Trigonal AlSb2BiTe5 from first principles

The starting structure is that of Ge2As2Te5 (P-3m1), with Ge replaced by equal parts of Al and Bi and As replaced by Sb in one ordered arrangement.

How was it computed?
Structure relaxed by rev-vdW-DF2 in the program VASP.

Computing times, on virtual CPUs of a shared server
Method | k-points | One run
rev-vdW-DF2 (VASP) | 9×9×2 | 2.3 min on 4 CPUs
r2SCAN+rVV10 (VASP) | 9×9×2 | 7 min on 2 CPUs
One run is the wall time to compute the 9-atom cell from scratch, at fixed geometry with those k-points, plus any analysis of its bands, orbitals and charges, which differs between methods.

The density of states is a broadened average over interpolated bands, and can be 20% or more from the value at the Fermi level itself. The orbitals' densities at the program's own Fermi level add up to more than the rev-vdW-DF2 density of states. Two such values in three are over 10% too low, and some by half.

Where are the atoms?
The crystal is trigonal (P3m1). Its primitive cell in fractional coordinates:
a, b, c = 4.335, 4.335, 17.353 Å; α, β, γ = 90°, 90°, 120°
Al 0.6667 0.3333 0.615
Sb 0 0 0.1702
Sb 0 0 0.8205
Te 0.6667 0.3333 0.2858
Te 0.3333 0.6667 0.0718
Te 0.6667 0.3333 0.9181
Te 0 0 0.5132
Te 0.3333 0.6667 0.702
Bi 0.3333 0.6667 0.4035

What does the calculation predict?
Method | Formation energy (eV/atom) | Volume per atom (Å³) | Density of states at E_F (states/eV per atom)
rev-vdW-DF2 | −0.137 | 31.38 | 0.14

It has no band gap in rev-vdW-DF2, and the states at the Fermi level are mainly Te p, Bi p and Sb p.